Relaxed structures: LaPd6Si4

In LaPd6Si4, one Si atom in 12 (9-fold site) was replaced by Al, Sn or Bi. All runs used one cell of 33 atoms, in which the atoms and the lattice relaxed.

LaPd6Si4 (P-6m2), relaxed in r2SCAN+SOC:
{"group": "P-6m2", "cell": {"a": 7.076, "c": 3.996}, "sites": [["La", "1a", 0, 0, 0], ["Pd", "3j", 0.5335, 0.0669, 0], ["Pd", "3k", 0.2001, 0.4002, 0.5], ["Si", "1c", "1/3", "2/3", 0], ["Si", "3k", 0.4011, 0.2005, 0.5]]}

Al substituting for Si (9-fold site) in LaPd6Si4 (P-6m2), 1 in 12, relaxed in r2SCAN:
{"group": "R32", "cell": {"a": 12.286, "c": 11.975}, "sites": [["Al", "3b", 0, 0, 0.5], ["La", "9e", 0, 0.6683, 0.5], ["Pd", "9d", 0, 0.8668, 0], ["Pd", "9e", 0, 0.2043, 0.5], ["Pd", "18f", 0.0006, 0.8663, 0.3308], ["Pd", "18f", 0.0017, 0.2, 0.8336], ["Si", "6c", 0, 0, 0.1659], ["Si", "9d", 0, 0.4651, 0], ["Si", "18f", 0.0001, 0.4667, 0.3335]]}

Al substituting for Si (9-fold site) in LaPd6Si4 (P-6m2), 1 in 12, relaxed in PBEsol:
{"group": "R32", "cell": {"a": 12.247, "c": 11.821}, "sites": [["Al", "3a", 0, 0, 0], ["La", "9d", 0, 0.6682, 0], ["Pd", "9d", 0, 0.2045, 0], ["Pd", "9e", 0, 0.8669, 0.5], ["Pd", "18f", 0.0006, 0.8664, 0.8306], ["Pd", "18f", 0.0016, 0.2004, 0.3336], ["Si", "6c", 0, 0, 0.3341], ["Si", "9e", 0, 0.4673, 0.5], ["Si", "18f", 0.0001, 0.4688, 0.8334]]}

Al substituting for Si (9-fold site) in LaPd6Si4 (P-6m2), 1 in 12, relaxed in HSE06:
{"group": "R32", "cell": {"a": 12.292, "c": 11.894}, "sites": [["Al", "3b", 0, 0, 0.5], ["La", "9e", 0, 0.6683, 0.5], ["Pd", "9d", 0, 0.8669, 0], ["Pd", "9e", 0, 0.2047, 0.5], ["Pd", "18f", 0.0007, 0.8663, 0.3306], ["Pd", "18f", 0.0018, 0.2002, 0.8336], ["Si", "6c", 0, 0, 0.1658], ["Si", "9d", 0, 0.4667, 0], ["Si", "18f", 0, 0.4684, 0.3335]]}

Sn substituting for Si (9-fold site) in LaPd6Si4 (P-6m2), 1 in 12, relaxed in r2SCAN:
{"group": "R32", "cell": {"a": 12.348, "c": 12.083}, "sites": [["La", "9d", 0, 0.6707, 0], ["Pd", "9d", 0, 0.2119, 0], ["Pd", "9e", 0, 0.8663, 0.5], ["Pd", "18f", 0.0015, 0.8644, 0.8237], ["Pd", "18f", 0.004, 0.2006, 0.3361], ["Si", "6c", 0, 0, 0.3364], ["Si", "9e", 0, 0.4639, 0.5], ["Si", "18f", 0.0001, 0.4671, 0.1648], ["Sn", "3a", 0, 0, 0]]}

Sn substituting for Si (9-fold site) in LaPd6Si4 (P-6m2), 1 in 12, relaxed in PBEsol:
{"group": "R32", "cell": {"a": 12.305, "c": 11.922}, "sites": [["La", "9d", 0, 0.6706, 0], ["Pd", "9d", 0, 0.2114, 0], ["Pd", "9e", 0, 0.8664, 0.5], ["Pd", "18f", 0.0012, 0.8643, 0.8236], ["Pd", "18f", 0.0035, 0.2009, 0.336], ["Si", "6c", 0, 0, 0.3365], ["Si", "9e", 0, 0.4662, 0.5], ["Si", "18f", 0.0002, 0.4692, 0.165], ["Sn", "3a", 0, 0, 0]]}

Sn substituting for Si (9-fold site) in LaPd6Si4 (P-6m2), 1 in 12, relaxed in HSE06:
{"group": "R32", "cell": {"a": 12.35, "c": 11.997}, "sites": [["La", "9d", 0, 0.6709, 0], ["Pd", "9d", 0, 0.2116, 0], ["Pd", "9e", 0, 0.8663, 0.5], ["Pd", "18f", 0.0013, 0.8644, 0.8239], ["Pd", "18f", 0.0037, 0.2007, 0.3363], ["Si", "6c", 0, 0, 0.3364], ["Si", "9e", 0, 0.466, 0.5], ["Si", "18f", 0.0003, 0.469, 0.1646], ["Sn", "3a", 0, 0, 0]]}

Bi substituting for Si (9-fold site) in LaPd6Si4 (P-6m2), 1 in 12, relaxed in r2SCAN:
{"group": "R32", "cell": {"a": 12.377, "c": 12.168}, "sites": [["Bi", "3b", 0, 0, 0.5], ["La", "9e", 0, 0.6721, 0.5], ["Pd", "9d", 0, 0.8657, 0], ["Pd", "9e", 0, 0.2166, 0.5], ["Pd", "18f", 0.0027, 0.8637, 0.3184], ["Pd", "18f", 0.0059, 0.201, 0.8386], ["Si", "6c", 0, 0, 0.1619], ["Si", "9d", 0, 0.4625, 0], ["Si", "18f", 0.0005, 0.4676, 0.3361]]}

Bi substituting for Si (9-fold site) in LaPd6Si4 (P-6m2), 1 in 12, relaxed in PBEsol:
{"group": "R32", "cell": {"a": 12.326, "c": 12.015}, "sites": [["Bi", "3b", 0, 0, 0.5], ["La", "9e", 0, 0.6718, 0.5], ["Pd", "9d", 0, 0.8659, 0], ["Pd", "9e", 0, 0.2156, 0.5], ["Pd", "18f", 0.0022, 0.8636, 0.3188], ["Pd", "18f", 0.005, 0.2012, 0.8381], ["Si", "6c", 0, 0, 0.1619], ["Si", "9d", 0, 0.4646, 0], ["Si", "18f", 0.0003, 0.469, 0.3357]]}

Bi substituting for Si (9-fold site) in LaPd6Si4 (P-6m2), 1 in 12, relaxed in r2SCAN+SOC:
{"group": "R32", "cell": {"a": 12.378, "c": 12.167}, "sites": [["Bi", "3b", 0, 0, 0.5], ["La", "9e", 0, 0.6721, 0.5], ["Pd", "9d", 0, 0.8657, 0], ["Pd", "9e", 0, 0.2168, 0.5], ["Pd", "18f", 0.0027, 0.8636, 0.3181], ["Pd", "18f", 0.006, 0.2011, 0.8386], ["Si", "6c", 0, 0, 0.1618], ["Si", "9d", 0, 0.4625, 0], ["Si", "18f", 0.0006, 0.4677, 0.336]]}

Bi substituting for Si (9-fold site) in LaPd6Si4 (P-6m2), 1 in 12, relaxed in HSE06:
{"group": "R32", "cell": {"a": 12.366, "c": 12.106}, "sites": [["Bi", "3b", 0, 0, 0.5], ["La", "9e", 0, 0.672, 0.5], ["Pd", "9d", 0, 0.8655, 0], ["Pd", "9e", 0, 0.2161, 0.5], ["Pd", "18f", 0.0024, 0.8639, 0.3194], ["Pd", "18f", 0.0055, 0.201, 0.8387], ["Si", "6c", 0, 0, 0.1621], ["Si", "9d", 0, 0.4639, 0], ["Si", "18f", 0.0004, 0.4683, 0.3363]]}
